Relaxed structures from a DFT study of Be on Al's site in MgAl2O4 (Fd-3m)

They can include metastable forms and reference structures, such as a clean host or a free molecule. Learned potentials proposed many of the starting structures, and made any amorphous part.

A periodic cell (Al23BeMg12O48, charge -1), relaxed in r2SCAN:
84
Lattice="-8.0847 -4.0424 4.0424 -4.0424 4.0424 8.0847 -4.0424 8.0847 -4.0424" pbc="T T T"
Al -4.049 6.025 -2.061
Al -6.057 8.083 -2.017
O -5.966 6.18 -1.908
O -9.995 3.93 -0.116
O -4.155 6.176 -0.116
O -5.951 7.981 -0.106
Al -2.017 2.021 -0.003
Al -8.091 4.043 0.008
Al -6.062 6.064 -0.001
O -3.933 1.911 0.109
O -6.171 4.146 0.107
O -7.968 5.951 0.115
Mg -7.088 1.011 1.008
Mg -11.108 5.043 1.017
Mg -7.083 9.084 1.034
O -3.934 0.112 1.914
O -10.213 1.915 1.916
O -2.129 1.914 1.912
O -7.968 4.158 1.916
O -6.157 5.948 1.906
Al -4.041 2.022 2.021
Al -6.066 4.046 2.017
O -8.193 -0.118 2.134
O -5.954 2.13 2.129
O -12.241 3.932 2.129
O -4.148 3.932 2.128
Al -8.074 6.104 2.058
O -9.997 6.169 2.129
O -8.196 7.974 2.128
Al -10.064 8.092 2.057
Mg -5.048 -1.012 3.047
Mg -9.1 3.04 3.024
Mg -5.075 7.086 3.041
O -8.188 -1.917 3.938
O -9.992 -0.118 3.93
O -4.148 2.131 3.932
O -5.95 3.936 3.931
O -8.19 6.187 3.937
O -9.984 7.975 3.933
Al -8.082 0 4.042
Al -6.064 2.021 4.044
Al -12.116 4.043 4.033
Al -4.04 4.042 4.042
O -7.977 1.917 4.147
Al -10.067 6.101 4.051
Be -8.101 8.066 4.053
O -6.174 0.118 4.153
O -10.209 4.157 4.157
O -12.008 5.953 4.157
O -6.168 8.195 4.155
O -7.973 9.996 4.153
Mg -11.117 1.012 5.037
Mg -7.083 5.074 5.041
Mg -11.089 9.085 5.042
O -6.176 1.925 5.948
O -7.974 8.192 5.948
O -7.97 0.117 5.953
O -12.017 4.146 5.953
O -3.929 4.15 5.951
O -10.217 5.948 5.967
Al -6.099 8.077 6.025
Al -8.08 2.021 6.061
Al -10.107 4.045 6.059
Al -12.125 6.064 6.064
Al -14.142 8.081 6.067
O -9.995 2.129 6.172
O -8.193 3.935 6.175
O -14.031 6.179 6.159
O -5.945 6.158 6.178
O -12.231 7.981 6.172
Mg -9.078 -1.012 7.076
Mg -5.039 3.012 7.086
Mg -9.083 7.086 7.052
O -8.191 2.131 7.977
O -9.997 3.931 7.977
O -12.241 6.176 7.97
Al -10.103 2.021 8.085
Al -8.083 4.043 8.085
Al -14.187 6.023 8.075
O -10.211 0.111 8.191
O -12.015 1.911 8.191
O -6.174 4.15 8.196
O -10.211 1.913 9.997
Al -12.127 2.021 10.108

A periodic cell (Al23BeMg12O48, charge +1, atomic moments summing to 1.7 μB), relaxed in r2SCAN:
84
Lattice="-8.0847 -4.0424 4.0424 -4.0424 4.0424 8.0847 -4.0424 8.0847 -4.0424" pbc="T T T"
Al -2.048 4.05 -2.007
Al -4.047 6.045 -1.957
O -5.943 6.17 -1.893
O -9.992 3.941 -0.106
O -4.152 6.176 -0.086
O -5.935 7.983 -0.113
Al -2.031 2.026 0.004
Al -8.077 4.032 0.001
Al -6.065 6.073 0.021
O -3.934 1.907 0.115
O -6.183 4.163 0.121
O -7.981 5.969 0.129
Mg -7.067 1.003 1.017
Mg -11.126 5.066 1.003
Mg -7.009 9.162 0.96
O -3.926 0.105 1.915
O -10.221 1.896 1.919
O -2.128 1.907 1.915
O -7.983 4.133 1.914
O -6.191 5.948 1.928
O -8.236 7.914 1.877
Al -2.023 -0.002 2.015
Al -4.042 2.017 2.021
Al -6.06 4.031 2.029
Al -8.088 6.003 2.049
O -8.227 -0.103 2.108
O -5.954 2.124 2.13
O -12.229 3.924 2.127
O -4.158 3.928 2.13
O -10.001 6.161 2.152
Mg -5.053 -1.014 3.017
Mg -9.101 3.017 3.046
Mg -5.105 7.105 3.049
O -8.206 -1.902 3.922
O -10.009 -0.108 3.938
O -4.155 2.135 3.928
O -5.959 3.92 3.934
O -8.173 6.163 3.94
O -9.818 8.016 3.901
Al -8.102 0 4.038
Al -6.064 2.01 4.033
Al -4.049 4.053 4.033
Al -10.085 6.058 4.042
O -6.181 0.094 4.146
Al -12.118 4.048 4.064
O -6.367 8.228 4.112
O -7.974 1.899 4.156
O -10.216 4.152 4.161
O -11.999 5.976 4.154
O -7.94 10.256 4.213
Be -8.073 7.734 4.398
Mg -11.063 9.086 5.034
Mg -11.118 1.01 5.076
Mg -7.066 5.026 5.062
O -6.172 1.888 5.944
O -3.939 4.165 5.943
O -10.206 5.966 5.947
O -7.971 0.101 5.966
O -12.025 4.167 5.97
O -8.005 8.193 5.971
Al -6.092 -0.01 6.062
Al -8.093 2.016 6.067
Al -10.103 4.04 6.074
Al -12.117 6.076 6.066
O -9.996 2.132 6.179
O -8.19 3.924 6.178
O -14.036 6.191 6.187
O -5.973 6.188 6.163
O -12.224 7.99 6.172
Mg -5.12 3.085 7.006
Mg -9.107 -1.007 7.075
Mg -9.112 7.066 7.11
O -8.183 2.117 7.978
O -9.991 3.933 7.978
O -12.242 6.161 7.98
Al -10.11 2.025 8.083
Al -8.087 4.035 8.09
Al -14.127 6.064 8.089
O -10.223 0.114 8.196
O -12.037 1.929 8.186
O -6.178 4.157 8.193
O -10.225 1.919 9.99
Al -10.108 0.019 10.102
Al -12.137 2.032 10.094

A periodic cell (Al23BeMg12O48, atomic moments summing to 0.9 μB), relaxed in r2SCAN:
84
Lattice="-8.0847 -4.0424 4.0424 -4.0424 4.0424 8.0847 -4.0424 8.0847 -4.0424" pbc="T T T"
Al -4.04 6.047 -2.039
Al -6.062 8.082 -2.021
O -5.954 6.171 -1.915
O -9.997 3.931 -0.11
O -4.15 6.161 -0.119
O -5.956 7.972 -0.103
Al -2.017 2.02 -0.003
Al -8.082 4.043 0.001
Al -6.059 6.057 -0.003
O -3.93 1.913 0.099
O -6.161 4.146 0.095
O -7.97 5.959 0.117
Mg -7.071 1.006 1.005
Mg -11.111 5.052 1.015
Mg -7.09 9.065 1.053
O -3.929 0.106 1.906
O -10.224 1.918 1.911
O -2.129 1.906 1.906
O -7.964 4.137 1.899
O -6.166 5.938 1.909
Al -4.037 2.014 2.019
Al -6.056 4.028 2.013
Al -8.073 6.078 2.04
Al -10.089 8.081 2.04
O -8.175 -0.116 2.141
O -5.945 2.12 2.131
O -12.238 3.928 2.126
O -4.143 3.923 2.13
O -10.002 6.181 2.136
O -8.188 7.963 2.237
Mg -5.05 -1.012 3.031
Mg -9.087 3.028 3.029
Mg -5.025 7.038 3.006
O -8.191 -1.914 3.937
O -10.001 -0.114 3.923
O -4.141 2.114 3.939
O -5.939 3.918 3.931
O -8.225 5.992 3.903
Al -8.079 -0.005 4.047
Al -6.054 2.009 4.044
Al -12.128 4.037 4.033
Al -4.03 4.028 4.043
Al -10.102 6.077 4.049
O -9.989 7.979 3.954
Be -8.36 8.351 4.056
O -7.978 9.983 4.134
O -6.158 0.105 4.164
O -7.968 1.905 4.153
O -10.213 4.143 4.153
O -12.013 5.951 4.152
O -5.978 8.228 4.182
Mg -11.111 1.005 5.05
Mg -7.041 5.026 5.074
Mg -11.124 9.095 5.06
O -7.967 8.187 5.843
O -12.009 4.145 5.942
O -7.971 0.106 5.959
O -6.167 1.908 5.959
O -3.925 4.149 5.954
O -10.212 5.948 5.954
Al -6.075 8.077 6.046
Al -8.079 2.012 6.064
Al -10.098 4.038 6.063
Al -12.123 6.059 6.062
Al -14.145 8.078 6.064
O -9.991 2.125 6.171
O -8.189 3.923 6.176
O -14.034 6.169 6.171
O -5.94 6.17 6.17
O -12.237 7.973 6.177
Mg -9.067 7.09 7.031
Mg -9.095 -1.019 7.073
Mg -5.049 3.037 7.07
O -8.192 2.127 7.974
O -9.994 3.926 7.972
O -12.227 6.174 7.969
Al -10.099 2.014 8.084
Al -8.083 4.041 8.084
Al -14.159 6.062 8.078
O -10.207 0.103 8.195
O -12.005 1.897 8.195
O -6.172 4.15 8.192
O -10.207 1.905 9.996
Al -12.116 2.019 10.108

A periodic cell (Al23BeMg12O48, charge +1, atomic moments summing to 1.7 μB), relaxed in r2SCAN:
84
Lattice="-8.0847 -4.0424 4.0424 -4.0424 4.0424 8.0847 -4.0424 8.0847 -4.0424" pbc="T T T"
Al -4.034 6.112 -2.023
O -5.935 6.178 -1.907
O -10.001 3.932 -0.096
O -4.147 6.167 -0.107
O -5.951 7.97 -0.099
Al -2.018 2.037 0.029
Al -8.094 4.044 0
Al -6.063 6.061 0
O -3.93 1.918 0.128
O -6.185 4.152 0.127
O -7.978 5.961 0.111
Mg -7.064 1.015 1.028
Mg -11.113 5.066 1.019
Mg -7.065 9.103 1.01
O -3.929 0.119 1.928
O -10.216 1.943 1.919
O -2.13 1.921 1.93
O -7.979 4.169 1.931
O -6.186 5.965 1.914
Al -2.026 0.014 2.033
Al -4.04 2.03 2.039
Al -6.058 4.05 2.044
Al -8.082 6.089 1.984
Al -10.06 0.021 2.054
O -5.953 2.143 2.146
O -12.234 3.95 2.144
O -4.155 3.943 2.146
O -9.995 6.194 2.144
O -8.18 -0.092 2.157
O -8.183 7.985 2.165
Mg -5.054 -1.002 3.028
Mg -9.084 3.031 3.058
Mg -5.077 7.074 3.052
Be -8.298 8.477 3.715
O -4.149 2.139 3.949
O -8.228 5.944 3.901
O -8.191 -1.896 3.951
O -9.983 -0.089 3.96
O -5.946 3.935 3.952
O -9.875 7.976 3.968
Al -8.068 0.007 4.068
Al -6.055 2.025 4.056
Al -12.138 4.056 4.055
Al -4.035 4.053 4.056
Al -10.138 6.083 4.056
O -6.158 0.114 4.169
O -7.964 1.913 4.18
O -10.214 4.163 4.166
O -12.019 5.97 4.167
O -6.211 8.183 4.229
O -8.002 9.995 4.155
Mg -11.114 1.018 5.082
Mg -7.001 5.013 5.138
Mg -11.095 9.089 5.065
O -7.958 0.112 5.988
O -6.159 1.905 5.98
O -12.023 4.147 5.966
O -3.931 4.167 5.968
O -10.223 5.955 5.953
Al -6.069 -0.004 6.055
Al -8.08 2.024 6.09
Al -10.1 4.039 6.086
Al -12.141 6.059 6.083
Al -14.149 8.091 6.075
O -7.912 8.232 6.135
O -9.99 2.137 6.192
O -8.187 3.935 6.198
O -14.05 6.167 6.201
O -5.942 6.199 6.206
O -12.233 7.968 6.181
Mg -9.107 -0.999 7.087
Mg -5.063 3.072 7.079
Mg -9.139 7.03 7.119
O -8.181 2.129 7.997
O -9.991 3.941 7.99
O -12.247 6.164 7.993
Al -10.101 2.027 8.103
Al -8.081 4.044 8.109
Al -14.162 6.066 8.106
O -10.217 0.117 8.212
O -12.019 1.926 8.21
O -6.17 4.168 8.212
O -10.212 1.914 10.009
Al -12.113 2.035 10.123

A periodic cell (Al23BeMg12O48, charge -1), relaxed in r2SCAN:
84
Lattice="-8.0847 -4.0424 4.0424 -4.0424 4.0424 8.0847 -4.0424 8.0847 -4.0424" pbc="T T T"
Al -4.047 6.038 -2.081
O -5.96 6.183 -1.929
O -9.991 3.936 -0.136
O -4.15 6.175 -0.142
O -5.948 7.984 -0.131
Al -2.015 2.026 -0.022
Al -8.089 4.044 -0.013
Al -6.06 6.067 -0.023
O -3.931 1.916 0.088
O -6.167 4.147 0.088
O -7.964 5.944 0.085
Mg -7.084 1.016 0.989
Mg -11.106 5.049 0.995
Mg -7.078 9.094 1.003
O -3.931 0.118 1.894
O -10.212 1.913 1.904
O -2.126 1.921 1.892
O -7.967 4.164 1.897
O -6.155 5.954 1.884
Al -2.012 0.004 2.004
Al -4.038 2.028 2
Al -6.065 4.052 1.999
Al -8.072 6.117 2.03
O -8.203 7.965 2.041
Al -10.051 8.096 2.038
O -8.194 -0.111 2.111
O -5.952 2.136 2.107
O -12.238 3.946 2.115
O -4.146 3.939 2.107
O -9.996 6.165 2.117
Mg -5.044 -1.005 3.032
Mg -9.099 3.045 3.004
Mg -5.078 7.093 3.023
O -8.187 -1.911 3.916
O -9.994 -0.113 3.91
O -4.145 2.142 3.908
O -5.949 3.941 3.911
O -8.18 6.212 3.924
O -9.976 7.98 3.919
Al -8.079 0.005 4.024
Al -6.061 2.023 4.023
Al -12.115 4.048 4.016
Al -4.038 4.049 4.021
Al -10.069 6.108 4.031
O -6.182 0.123 4.123
O -7.977 1.923 4.129
O -10.206 4.162 4.139
O -12.008 5.958 4.14
Be -8.074 8.018 4.145
O -6.189 8.192 4.139
O -7.97 10.02 4.142
Mg -11.113 1.019 5.021
Mg -7.08 5.076 5.022
Mg -11.088 9.09 5.023
O -7.964 0.122 5.935
O -6.171 1.934 5.927
O -12.014 4.148 5.936
O -3.927 4.157 5.931
O -10.216 5.956 5.947
O -7.979 8.185 5.912
Al -8.074 2.024 6.042
Al -10.104 4.049 6.041
Al -12.125 6.067 6.044
Al -6.086 8.084 6.013
O -14.032 6.182 6.139
O -12.229 7.981 6.149
O -9.991 2.134 6.153
O -8.191 3.94 6.155
O -5.945 6.166 6.159
Mg -9.084 7.085 7.038
Mg -9.075 -1.006 7.056
Mg -5.037 3.017 7.064
O -8.188 2.138 7.958
O -9.992 3.937 7.958
O -12.246 6.175 7.953
Al -10.101 2.027 8.065
Al -8.078 4.048 8.065
Al -14.194 6.028 8.051
O -10.208 0.117 8.172
O -12.014 1.918 8.17
O -6.171 4.157 8.175
O -10.209 1.92 9.976
Al -10.098 0.003 10.09
Al -12.125 2.026 10.087

A periodic cell (Al51BeMg26O104, charge -1), relaxed in r2SCAN:
182
Lattice="12.1271 4.0424 0 4.0424 0 12.1271 0 -12.1271 4.0424" pbc="T T T"
Mg 9.09 1.014 1.013
O 1.914 -2.128 1.912
O 9.994 -2.134 1.912
O 4.158 0.113 1.911
O 12.237 0.112 1.909
Al 2.02 -4.042 2.019
Al 8.084 -2.023 2.022
Al 6.06 0.005 2.021
Al 12.129 2.023 2.022
O 3.933 -4.152 2.131
O 6.174 -1.911 2.132
O 7.976 -0.113 2.133
O 10.217 2.131 2.13
Mg 7.073 -5.055 3.037
Mg 3.033 -0.997 3.033
Mg 11.116 -1.01 3.027
O 6.174 -8.191 3.933
O 3.934 -5.953 3.931
O 12.019 -5.954 3.932
O 2.13 -4.152 3.927
O 10.219 -4.152 3.93
O 7.976 -1.911 3.933
O 6.173 -0.108 3.934
O 12.017 2.131 3.934
Al 6.06 -10.105 4.047
Al 8.084 -8.083 4.044
Al 2.02 -6.068 4.045
Al 10.11 -6.062 4.043
Al 4.041 -4.043 4.044
Al 12.137 -4.041 4.049
Al 6.062 -2.018 4.043
Al 8.083 0.003 4.043
Al 10.105 2.024 4.042
O 12.233 -2.126 4.149
O 4.158 -10.217 4.152
O 1.91 -7.969 4.153
O 9.998 -7.975 4.152
O 8.201 -6.173 4.152
O 5.953 -3.928 4.151
O 4.151 -2.129 4.151
O 1.911 0.112 4.158
O 9.997 0.11 4.151
O 8.195 1.911 4.15
Mg 5.041 1.033 5.042
Mg 1.016 -11.111 5.057
Mg 5.041 -7.085 5.074
Mg 9.101 -3.031 5.051
Mg 13.14 1.009 5.053
O 5.97 -10.22 5.949
O 1.907 -6.158 5.949
O 8.196 -7.976 5.953
O 10 -6.173 5.953
O 4.149 -3.932 5.952
O 12.239 -3.927 5.953
O 5.953 -2.131 5.952
O 8.197 0.108 5.953
O 9.996 1.909 5.952
Al 4.052 -10.066 6.099
Al 2.06 -8.075 6.099
Al 10.107 -8.083 6.066
Al 8.082 -6.062 6.068
Al 6.064 -4.047 6.067
Al 4.043 -2.021 6.063
Al 12.133 -2.025 6.063
Al 10.106 0 6.064
O 2.13 -9.998 6.174
O 3.927 -8.199 6.162
O 12.019 -8.193 6.174
O 6.179 -5.949 6.157
O 7.979 -4.148 6.168
O 2.131 -1.911 6.174
O 10.217 -1.91 6.174
O 3.936 -0.109 6.174
O 12.015 -0.108 6.174
Mg 7.054 -9.083 7.085
Mg 3.043 -5.074 7.085
Mg 11.128 -5.052 7.076
Mg 7.073 -1.01 7.074
O 3.93 -9.994 7.973
O 2.131 -8.198 7.972
O 10.215 -8.194 7.977
O 7.973 -5.952 7.969
O 6.175 -4.154 7.968
O 3.934 -1.913 7.976
O 12.018 -1.912 7.977
O 10.216 -0.11 7.976
Al 2.057 -10.07 8.094
Be 4.025 -8.103 8.097
Al 12.134 -8.077 8.087
Al 6.023 -6.104 8.074
Al 8.077 -4.051 8.083
Al 10.107 -2.024 8.085
Al 4.044 0.001 8.083
Al 12.13 -0.002 8.084
Al 14.15 2.018 8.083
O 5.966 -7.971 8.201
O 4.155 -6.163 8.2
O 12.239 -6.174 8.2
O 9.996 -3.933 8.193
O 8.195 -2.132 8.193
O 5.955 0.109 8.199
O 14.038 0.109 8.193
O 12.236 1.912 8.193
Mg 9.082 -7.075 9.093
Mg 5.052 -3.047 9.093
Mg 13.16 -3.044 9.084
Mg 9.096 1.009 9.1
O 4.153 -7.974 9.997
O 12.233 -7.979 10
O 5.953 -6.174 9.999
O 14.034 -6.178 10.012
O 8.194 -3.934 9.996
O 9.996 -2.131 9.997
O 4.152 0.11 9.996
O 12.236 0.114 9.995
O 14.038 1.913 9.995
Al 2.021 -12.122 10.103
Al 8.079 -10.102 10.107
Al 6.027 -8.094 10.067
Al 4.033 -6.101 10.067
Al 12.13 -6.065 10.101
Al 10.105 -4.044 10.102
Al 8.083 -2.023 10.104
Al 6.064 0 10.108
Al 14.152 -0.004 10.107
Al 12.128 2.024 10.104
O 6.178 -10.012 10.22
O 7.976 -8.2 10.218
O 10.212 -5.954 10.215
O 3.927 -4.153 10.219
O 12.017 -4.151 10.215
O 6.171 -1.914 10.214
O 14.241 -1.906 10.221
O 7.975 -0.113 10.218
O 10.218 2.134 10.215
Mg 3.043 -9.085 11.096
Mg 11.111 -9.095 11.117
Mg 7.069 -5.058 11.112
Mg 11.122 -1.013 11.114
Mg 15.161 3.03 11.117
O 7.979 -10.001 12.021
O 6.173 -8.201 12.015
O 14.259 -8.198 12.018
O 3.926 -5.954 12.016
O 12.011 -5.954 12.017
O 10.215 -4.152 12.017
O 7.975 -1.91 12.016
O 6.172 -0.111 12.018
O 14.252 -0.106 12.022
O 12.018 2.134 12.013
Al 6.065 -10.102 12.124
Al 8.075 -8.086 12.12
Al 10.101 -6.065 12.126
Al 4.04 -4.051 12.119
Al 12.128 -4.044 12.124
Al 6.064 -2.021 12.127
Al 14.152 -2.021 12.123
Al 8.087 0.009 12.136
O 4.151 -10.216 12.238
O 9.993 -7.975 12.239
O 8.192 -6.173 12.237
O 5.955 -3.932 12.236
O 14.038 -3.936 12.236
O 4.152 -2.132 12.239
O 12.236 -2.133 12.241
O 10.002 0.107 12.233
Mg 5.053 -7.076 13.126
Mg 13.139 -7.072 13.132
Mg 9.094 -3.03 13.137
O 5.955 -10.217 14.042
O 8.193 -7.976 14.039
O 9.996 -6.172 14.039
O 12.236 -3.936 14.039
Al 4.044 -10.104 14.148
Al 8.083 -6.065 14.149
Al 14.151 -4.044 14.146
Al 10.104 -8.083 14.15
O 3.933 -8.193 14.257
O 12.019 -8.191 14.257
O 6.172 -5.953 14.255
O 14.258 -5.955 14.258
Mg 7.074 -9.093 15.17

A periodic cell (Al51BeMg26O104, charge -1), relaxed in r2SCAN:
182
Lattice="12.1271 4.0424 0 4.0424 0 12.1271 0 -12.1271 4.0424" pbc="T T T"
Al 6.059 2.02 0
Mg 9.089 1.014 1.012
O 1.911 -2.128 1.911
O 9.993 -2.134 1.911
O 4.157 0.114 1.912
O 12.235 0.112 1.908
Al 2.019 -4.042 2.019
Al 8.083 -2.023 2.021
Al 6.058 0.006 2.019
Al 12.126 2.023 2.022
O 3.932 -4.15 2.128
O 6.173 -1.911 2.131
O 7.975 -0.112 2.133
O 10.214 2.131 2.13
Mg 7.071 -5.055 3.035
Mg 3.031 -0.998 3.031
Mg 11.114 -1.009 3.027
O 6.177 -8.192 3.927
O 12.016 -5.956 3.93
O 3.933 -5.949 3.925
O 2.129 -4.151 3.927
O 10.215 -4.154 3.93
O 7.975 -1.911 3.933
O 6.172 -0.107 3.934
O 12.016 2.132 3.933
Al 8.082 -8.084 4.042
Al 2.018 -6.069 4.042
Al 10.107 -6.064 4.043
Al 4.039 -4.042 4.041
Al 12.134 -4.041 4.048
Al 6.061 -2.018 4.042
Al 8.081 0.003 4.042
Al 10.102 2.024 4.041
O 4.16 -10.231 4.137
O 1.897 -7.968 4.139
O 12.23 -2.126 4.149
O 9.996 -7.976 4.152
O 8.197 -6.174 4.152
O 5.952 -3.928 4.15
O 4.15 -2.128 4.15
O 1.913 0.116 4.156
O 9.994 0.111 4.15
O 8.19 1.913 4.15
Mg 5.042 1.031 5.041
Mg 1.014 -11.113 5.056
Mg 5.042 -7.082 5.063
Mg 9.098 -3.033 5.051
Mg 13.139 1.009 5.052
O 5.969 -10.219 5.945
O 1.908 -6.159 5.946
O 8.192 -7.977 5.953
O 9.998 -6.175 5.953
O 4.148 -3.932 5.95
O 12.238 -3.928 5.952
O 5.951 -2.131 5.951
O 8.194 0.108 5.953
O 9.994 1.91 5.952
Al 4.052 -10.058 6.088
O 3.917 -8.214 6.095
Al 2.07 -8.075 6.095
Al 10.104 -8.084 6.066
Al 8.079 -6.064 6.068
Al 6.062 -4.048 6.067
Al 4.041 -2.021 6.062
Al 12.133 -2.027 6.062
Al 10.105 -0.001 6.063
O 2.128 -10.006 6.177
O 12.017 -8.193 6.174
O 6.175 -5.951 6.158
O 7.977 -4.151 6.168
O 2.131 -1.911 6.172
O 10.215 -1.911 6.174
O 3.935 -0.108 6.172
O 12.015 -0.108 6.173
Mg 7.046 -9.081 7.085
Mg 3.043 -5.077 7.083
Mg 11.128 -5.052 7.074
Mg 7.072 -1.012 7.074
O 3.938 -9.973 7.978
O 2.136 -8.198 7.972
O 10.213 -8.195 7.977
O 7.966 -5.957 7.97
O 6.176 -4.154 7.969
O 3.933 -1.914 7.974
O 12.018 -1.912 7.976
O 10.214 -0.111 7.975
Al 2.053 -10.068 8.089
Al 12.133 -8.077 8.086
Al 6.014 -6.103 8.074
Al 8.075 -4.054 8.082
Al 10.106 -2.025 8.084
Al 4.043 -0.001 8.081
Al 12.129 -0.003 8.083
Al 14.148 2.018 8.082
Be 4.047 -8.159 8.207
O 5.946 -7.978 8.206
O 12.238 -6.174 8.199
O 4.158 -6.14 8.211
O 9.994 -3.935 8.192
O 8.195 -2.133 8.192
O 5.953 0.109 8.197
O 14.038 0.109 8.191
O 12.235 1.912 8.191
Mg 9.082 -7.074 9.092
Mg 5.05 -3.048 9.091
Mg 13.161 -3.044 9.08
Mg 9.094 1.008 9.099
O 4.147 -7.984 9.981
O 12.234 -7.978 9.999
O 5.952 -6.18 10.005
O 14.034 -6.177 10.008
O 8.193 -3.936 9.995
O 9.995 -2.133 9.995
O 4.15 0.108 9.994
O 12.236 0.113 9.993
O 14.037 1.913 9.993
Al 2.021 -12.122 10.1
Al 8.079 -10.103 10.107
Al 6.036 -8.092 10.075
Al 4.032 -6.091 10.066
Al 12.129 -6.064 10.099
Al 10.105 -4.044 10.101
Al 8.082 -2.025 10.103
Al 6.063 -0.002 10.107
Al 14.151 -0.003 10.105
Al 12.127 2.023 10.102
O 6.176 -10.01 10.222
O 7.975 -8.2 10.218
O 10.212 -5.954 10.214
O 12.017 -4.15 10.213
O 3.926 -4.149 10.223
O 6.169 -1.916 10.213
O 14.242 -1.907 10.22
O 7.973 -0.116 10.214
O 10.218 2.132 10.211
Mg 3.038 -9.088 11.101
Mg 11.111 -9.095 11.115
Mg 7.068 -5.058 11.113
Mg 11.121 -1.015 11.111
Mg 15.159 3.029 11.116
O 7.976 -10.001 12.021
O 6.17 -8.201 12.014
O 14.259 -8.198 12.015
O 3.925 -5.958 12.012
O 12.013 -5.954 12.015
O 10.215 -4.152 12.015
O 7.972 -1.913 12.015
O 6.17 -0.113 12.016
O 14.25 -0.108 12.022
O 12.018 2.133 12.011
Al 6.063 -10.104 12.126
Al 8.075 -8.087 12.122
Al 10.102 -6.065 12.124
Al 4.038 -4.051 12.12
Al 12.127 -4.043 12.123
Al 6.061 -2.023 12.126
Al 14.15 -2.022 12.122
Al 8.086 0.005 12.134
O 4.15 -10.217 12.236
O 9.993 -7.975 12.237
O 8.192 -6.174 12.236
O 5.952 -3.933 12.236
O 14.037 -3.936 12.235
O 4.15 -2.132 12.239
O 12.235 -2.134 12.239
O 10.003 0.103 12.232
Mg 5.051 -7.076 13.129
Mg 13.139 -7.072 13.131
Mg 9.094 -3.03 13.136
O 5.954 -10.216 14.043
O 8.192 -7.975 14.038
O 9.995 -6.172 14.036
O 12.234 -3.935 14.038
Al 4.043 -10.105 14.147
Al 10.104 -8.084 14.148
Al 8.082 -6.063 14.147
Al 14.149 -4.044 14.146
O 3.93 -8.196 14.254
O 12.02 -8.192 14.254
O 6.171 -5.952 14.252
O 14.257 -5.956 14.256
Mg 7.076 -9.092 15.175

A periodic cell (Al23BeMg12O48, charge -1), relaxed in HSE06:
84
Lattice="-8.0847 -4.0424 4.0424 -4.0424 4.0424 8.0847 -4.0424 8.0847 -4.0424" pbc="T T T"
Al -4.047 6.028 -2.061
Al -6.057 8.081 -2.018
O -5.962 6.179 -1.907
O -9.992 3.933 -0.116
O -4.155 6.175 -0.117
O -5.955 7.981 -0.109
Al -2.017 2.024 -0.004
Al -8.088 4.042 0.005
Al -6.061 6.065 0
O -3.932 1.91 0.11
O -6.169 4.148 0.109
O -7.967 5.951 0.113
Mg -7.085 1.012 1.008
Mg -11.108 5.044 1.016
Mg -7.083 9.085 1.033
O -3.932 0.112 1.912
O -10.212 1.914 1.916
O -2.129 1.912 1.911
O -7.967 4.154 1.912
O -6.16 5.949 1.907
Al -4.04 2.021 2.021
Al -6.066 4.047 2.018
O -8.191 -0.117 2.134
O -5.952 2.132 2.131
O -12.241 3.935 2.134
O -4.148 3.93 2.13
Al -8.075 6.101 2.056
O -9.996 6.17 2.13
O -8.198 7.97 2.123
Al -10.066 8.092 2.056
Mg -5.048 -1.012 3.044
Mg -9.099 3.039 3.026
Mg -5.072 7.086 3.042
O -8.19 -1.917 3.936
O -9.992 -0.117 3.931
O -4.149 2.133 3.931
O -5.95 3.933 3.931
O -8.194 6.182 3.932
O -9.989 7.973 3.931
Al -8.082 -0.001 4.042
Al -6.063 2.019 4.046
Al -12.121 4.042 4.038
Al -4.041 4.043 4.043
Al -10.068 6.099 4.05
Be -8.101 8.065 4.053
O -6.174 0.116 4.151
O -7.976 1.916 4.15
O -10.214 4.153 4.158
O -12.009 5.952 4.157
O -6.164 8.197 4.156
O -7.971 10.001 4.155
Mg -11.117 1.012 5.04
Mg -7.085 5.072 5.04
Mg -11.091 9.085 5.042
O -6.175 1.924 5.949
O -7.972 0.117 5.952
O -12.016 4.148 5.955
O -3.928 4.153 5.951
O -10.218 5.948 5.965
Al -6.097 8.078 6.024
O -7.972 8.195 5.952
Al -8.078 2.019 6.062
Al -10.107 4.046 6.059
Al -12.125 6.064 6.064
Al -14.142 8.082 6.068
O -9.992 2.131 6.173
O -8.194 3.933 6.175
O -14.032 6.179 6.162
O -5.948 6.16 6.178
O -12.233 7.979 6.17
Mg -9.081 -1.012 7.076
Mg -5.038 3.015 7.086
Mg -9.083 7.085 7.052
O -8.193 2.133 7.976
O -9.994 3.93 7.977
O -12.24 6.177 7.97
Al -10.104 2.021 8.084
Al -8.081 4.043 8.084
Al -14.186 6.024 8.077
O -10.213 0.112 8.192
O -12.014 1.91 8.193
O -6.173 4.153 8.196
O -10.215 1.912 9.995
Al -12.129 2.024 10.107
